Monoclinic Li2Ga2AlSn from first principles

This crystal was modelled from Li2Ga2AlGe (Cm; itself made from LiGaGe by substitution) by replacing Ge by Sn.

How was it computed?
Structure relaxed by PBEsol in the program GPAW. Relaxed separately: the machine-learned potential PET-OMat-S.

Computing times, on virtual CPUs of a shared server
Method | k-points | One run
PBEsol (GPAW) | 8×5×5 | 4.7 min on 8 CPUs
PET-OMat-S | n/a | under 1 s on 1 CPU
One run is the wall time to compute the 12-atom cell from scratch, at fixed geometry with those k-points, plus any analysis of its bands, orbitals and charges, which differs between methods.

The density of states is a broadened average over interpolated bands, and can be 20% or more from the value at the Fermi level itself.

Where are the atoms?
data_Li2Ga2AlSn
_symmetry_space_group_name_H-M 'Cm'
_symmetry_Int_Tables_number 8
_cell_length_a 15.878
_cell_length_b 4.366
_cell_length_c 7.548
_cell_angle_alpha 90
_cell_angle_beta 118.08
_cell_angle_gamma 90
loop_
_atom_site_label
_atom_site_fract_x
_atom_site_fract_y
_atom_site_fract_z
Li1 0.3663 0 0.3715
Li2 0.1079 0 0.1083
Li3 0.8696 0 0.8668
Li4 0.6279 0 0.6237
Al1 0.2289 0 0.5549
Al2 0.9752 0 0.6393
Ga1 0.7855 0 0.4626
Ga2 0.0396 0 0.3837
Ga3 0.2777 0 0.9339
Ga4 0.5242 0 0.8465
Sn1 0.722 0 0.0631
Sn2 0.4752 0 0.1457

What does the calculation predict?
Formation energy (eV/atom): PBEsol gives −0.198, PET-OMat-S gives −0.189
Volume per atom (Å³): PBEsol gives 19.23, PET-OMat-S gives 19.76
Bulk modulus (GPa): PET-OMat-S gives 43
Density of states within 0.4 eV of E_F (states/eV per atom): PBEsol gives 0.29

It has no band gap in PBEsol, and the states at the Fermi level are mainly Ga p and Sn p. Local-orbital PBE in the program CP2K has no result, as its relaxation didn't settle in 14 steps.

What is known of its stability?
At 0 K, PET-OMat-S finds no imaginary vibration in a supercell of 24 atoms.